Relaxed structures: AsSbSTe2

One point defect at a time was put into a sheet of strained AsSbSTe2: S vacancy; S-on-As antisite. The perfect cell has 35 atoms. Its lattice was held, and the atoms relaxed.

A sheet of AsSbSTe2, under +1.5% of biaxial strain in its plane, relaxed in PBEsol (GPAW):
35
Lattice="8.1156 7.0283 0 -10.1445 3.5141 0 0 0 19.6377" pbc="T T F"
Te -4.058 2.343 6.56
Te 0 2.343 6.56
Te -6.087 5.857 6.56
Te -2.029 5.857 6.56
Te 2.029 5.857 6.56
Te 6.087 5.857 6.56
Te 0 9.371 6.56
As -2.029 1.171 8.136
As -8.116 4.686 8.136
As -4.058 4.686 8.136
As 0 4.686 8.136
As 4.058 4.686 8.136
As -2.029 8.2 8.136
As 2.029 8.2 8.136
Te 0 0 9.945
Te -6.087 3.514 9.945
Te -2.029 3.514 9.945
Te 2.029 3.514 9.945
Te -4.058 7.028 9.945
Te 0 7.028 9.945
Te 4.058 7.028 9.945
Sb -4.058 2.343 12.015
Sb 0 2.343 12.015
Sb -6.087 5.857 12.015
Sb -2.029 5.857 12.015
Sb 2.029 5.857 12.015
Sb 6.087 5.857 12.015
Sb 0 9.371 12.015
S -2.029 1.171 13.312
S -8.116 4.686 13.312
S -4.058 4.686 13.312
S 0 4.686 13.312
S 4.058 4.686 13.312
S -2.029 8.2 13.312
S 2.029 8.2 13.312

A neutral S vacancy in a sheet of AsSbSTe2, under +1.5% of biaxial strain in its plane, 35-atom cell, relaxed in PBEsol (GPAW):
34
Lattice="8.1156 7.0283 0 -10.1445 3.5141 0 0 0 19.6377" pbc="T T F"
Te -0.027 2.288 6.548
Te -6.121 5.908 6.548
Te 0.061 9.375 6.548
Te -3.996 2.348 6.582
Te 6.06 5.801 6.582
Te -2.029 5.857 6.63
Te 1.993 5.908 6.582
As -8.116 4.686 8.015
As -1.949 1.147 8.117
As 3.997 4.629 8.117
As 2.01 8.281 8.117
As -4.009 4.621 8.184
As 0.032 4.76 8.184
As -2.11 8.19 8.184
Te -10.117 3.508 9.939
Te -6.095 3.541 9.939
Te 2.01 3.493 9.939
Te -2.015 3.475 9.952
Te -4.099 7.036 9.952
Te 0.027 7.06 9.952
Te 4.058 7.028 10.052
Sb -4.133 2.354 11.944
Sb 2.057 5.786 11.944
Sb 6.134 5.916 11.944
Sb -2.029 5.857 11.985
Sb -0.046 2.333 12.085
Sb -6.072 5.901 12.085
Sb 0.031 9.336 12.085
S -2.028 1.192 13.275
S -0.151 4.576 13.296
S 4.075 4.675 13.275
S -4.077 4.871 13.296
S -1.859 8.124 13.296
S 2.011 8.19 13.275

A neutral S-on-As antisite in a sheet of AsSbSTe2, under +1.5% of biaxial strain in its plane, 35-atom cell, spin-polarized, relaxed in PBEsol (GPAW):
35
Lattice="8.1156 7.0283 0 -10.1445 3.5141 0 0 0 19.6377" pbc="T T F"
Te -0.061 8.907 6.426
Te 0.01 2.51 6.503
Te -6.127 6.059 6.475
Te -4.084 2.337 6.591
Te -2.033 5.766 6.585
Te 6.08 5.8 6.609
Te 2.046 5.898 6.616
S -8.118 4.966 7.394
As 1.995 8.233 8.095
As -2.095 1.058 8.244
As -3.968 4.584 8.225
As 3.987 4.786 8.198
As -1.993 8.15 8.191
As -0.024 4.769 8.262
Te -2.037 3.517 9.902
Te -2.001 10.53 9.88
Te -6.159 3.544 9.957
Te 2.018 3.511 9.978
Te -4.077 6.98 10.026
Te 0.003 7.057 9.986
Te 4.062 7.095 9.971
Sb 6.243 5.988 11.925
Sb -4.315 2.51 12.004
Sb -2.1 5.957 11.974
Sb 1.99 5.522 12.082
Sb -6.088 5.911 12.071
Sb 0.046 9.426 12.11
Sb 0.008 2.227 12.163
S -4.13 4.796 13.344
S -2 8.213 13.308
S -1.86 1.071 13.372
S 0.094 4.466 13.4
S 3.923 4.544 13.383
S -8.204 4.647 13.44
S 1.981 8.533 13.423
